Relaxed structures: CaO4Cl2

Sheets with different numbers of (010) layers were taken from layered CaO4Cl2, stacked as in the bulk. Each sheet stands free in vacuum, and its atoms and in-plane lattice relaxed.

CaO4Cl2 (Ccce), relaxed in HSE06+D3 (VASP):
{"group": "Ccce", "origin": 2, "cell": {"a": 5.714, "b": 12.939, "c": 5.683}, "sites": [["Ca", "4a", 0, 0.25, 0.25], ["Cl", "8f", 0, 0.0855, 0.75], ["O", "16i", 0.158, 0.154, 0.5929]]}

CaO4Cl2 (Ccce), relaxed in rVV10 (our DFT code):
{"group": "Ccce", "origin": 2, "cell": {"a": 5.771, "b": 12.304, "c": 5.743}, "sites": [["Ca", "4a", 0, 0.25, 0.25], ["Cl", "8f", 0, 0.0766, 0.75], ["O", "16i", 0.1638, 0.1503, 0.5886]]}

CaO4Cl2 (Ccce), relaxed in r2SCAN+D3(BJ) (our DFT code):
{"group": "Ccce", "origin": 2, "cell": {"a": 5.716, "b": 12.226, "c": 5.677}, "sites": [["Ca", "4a", 0, 0.25, 0.25], ["Cl", "8f", 0, 0.0773, 0.75], ["O", "16i", 0.1615, 0.1505, 0.591]]}

A sheet of CaO4Cl2 (Ccce), 1 layer, relaxed in HSE06+D3 (VASP):
14
Lattice="5.6966 0 0 0 5.6966 0 0 0 17.267" pbc="T T F"
Cl 0 0 6.5
Cl 2.848 2.848 6.5
O 4.8 0.897 7.387
O 1.951 1.951 7.387
O 3.745 3.745 7.387
O 0.897 4.8 7.387
Ca 2.848 0 8.633
Ca 0 2.848 8.633
O 0.897 0.897 9.88
O 3.745 1.951 9.88
O 1.951 3.745 9.88
O 4.8 4.8 9.88
Cl 0 0 10.767
Cl 2.848 2.848 10.767

A sheet of CaO4Cl2 (Ccce), 1 layer, relaxed in rVV10 (our DFT code):
14
Lattice="5.7627 0 0 0 5.7627 0 0 0 17.267" pbc="T T F"
Cl 0 0 6.504
Cl 2.881 2.881 6.504
O 4.827 0.936 7.406
O 1.946 1.946 7.406
O 3.817 3.817 7.406
O 0.936 4.827 7.406
Ca 2.881 0 8.633
Ca 0 2.881 8.633
O 0.936 0.936 9.861
O 3.817 1.946 9.861
O 1.946 3.817 9.861
O 4.827 4.827 9.861
Cl 0 0 10.763
Cl 2.881 2.881 10.763

A sheet of CaO4Cl2 (Ccce), 1 layer, relaxed in r2SCAN+D3(BJ) (our DFT code):
14
Lattice="5.6987 0 0 0 5.6987 0 0 0 17.267" pbc="T T F"
Cl 0 0 6.521
Cl 2.849 2.849 6.521
O 4.787 0.912 7.415
O 1.937 1.937 7.415
O 3.761 3.761 7.415
O 0.912 4.787 7.415
Ca 2.849 0 8.633
Ca 0 2.849 8.633
O 0.912 0.912 9.852
O 3.761 1.937 9.852
O 1.937 3.761 9.852
O 4.787 4.787 9.852
Cl 0 0 10.746
Cl 2.849 2.849 10.746

A sheet of CaO4Cl2 (Ccce), 2 layers, relaxed in HSE06+D3 (VASP):
28
Lattice="5.6885 0 0 0 5.7041 0 0 0 23.4192" pbc="T T F"
Cl 0 0 6.315
Cl 2.844 2.852 6.315
O 4.792 0.897 7.202
O 1.948 1.955 7.202
O 3.741 3.749 7.202
O 0.897 4.807 7.202
Ca 2.844 0 8.447
Ca 0 2.852 8.447
O 0.894 0.902 9.692
O 3.738 1.95 9.692
O 1.951 3.754 9.692
O 4.795 4.802 9.692
Cl 0 0 10.578
Cl 2.844 2.852 10.578
Cl 2.844 0 12.841
Cl 0 2.852 12.841
O 3.738 0.902 13.728
O 0.894 1.95 13.728
O 4.795 3.754 13.728
O 1.951 4.802 13.728
Ca 0 0 14.972
Ca 2.844 2.852 14.972
O 1.948 0.897 16.217
O 4.792 1.955 16.217
O 0.897 3.749 16.217
O 3.741 4.807 16.217
Cl 2.844 0 17.104
Cl 0 2.852 17.104

A sheet of CaO4Cl2 (Ccce), 2 layers, relaxed in rVV10 (our DFT code):
28
Lattice="5.7517 0 0 0 5.7667 0 0 0 23.4192" pbc="T T F"
Cl 0 0 6.495
Cl 2.876 2.883 6.495
O 4.816 0.936 7.398
O 1.94 1.948 7.398
O 3.811 3.819 7.398
O 0.935 4.831 7.398
Ca 2.876 0 8.623
Ca 0 2.883 8.623
O 0.927 0.945 9.853
O 3.803 1.938 9.853
O 1.949 3.828 9.853
O 4.824 4.822 9.853
Cl 0 0 10.76
Cl 2.876 2.883 10.76
Cl 2.876 0 12.66
Cl 0 2.883 12.66
O 3.803 0.945 13.566
O 0.927 1.938 13.566
O 4.824 3.828 13.566
O 1.949 4.822 13.566
Ca 0 0 14.797
Ca 2.876 2.883 14.797
O 1.94 0.936 16.022
O 4.816 1.948 16.022
O 0.935 3.819 16.022
O 3.811 4.831 16.022
Cl 2.876 0 16.925
Cl 0 2.883 16.925

A sheet of CaO4Cl2 (Ccce), 2 layers, relaxed in r2SCAN+D3(BJ) (our DFT code):
28
Lattice="5.6867 0 0 0 5.7075 0 0 0 23.4192" pbc="T T F"
Cl 0 0 6.532
Cl 2.843 2.854 6.532
O 4.775 0.912 7.427
O 1.932 1.941 7.427
O 3.755 3.766 7.427
O 0.911 4.795 7.427
Ca 2.843 0 8.643
Ca 0 2.854 8.643
O 0.903 0.922 9.862
O 3.746 1.931 9.862
O 1.94 3.776 9.862
O 4.784 4.785 9.862
Cl 0 0 10.757
Cl 2.843 2.854 10.757
Cl 2.843 0 12.662
Cl 0 2.854 12.662
O 3.746 0.922 13.557
O 0.903 1.931 13.557
O 4.784 3.776 13.557
O 1.94 4.785 13.557
Ca 0 0 14.776
Ca 2.843 2.854 14.776
O 1.932 0.912 15.993
O 4.775 1.941 15.993
O 0.911 3.766 15.993
O 3.755 4.795 15.993
Cl 2.843 0 16.887
Cl 0 2.854 16.887
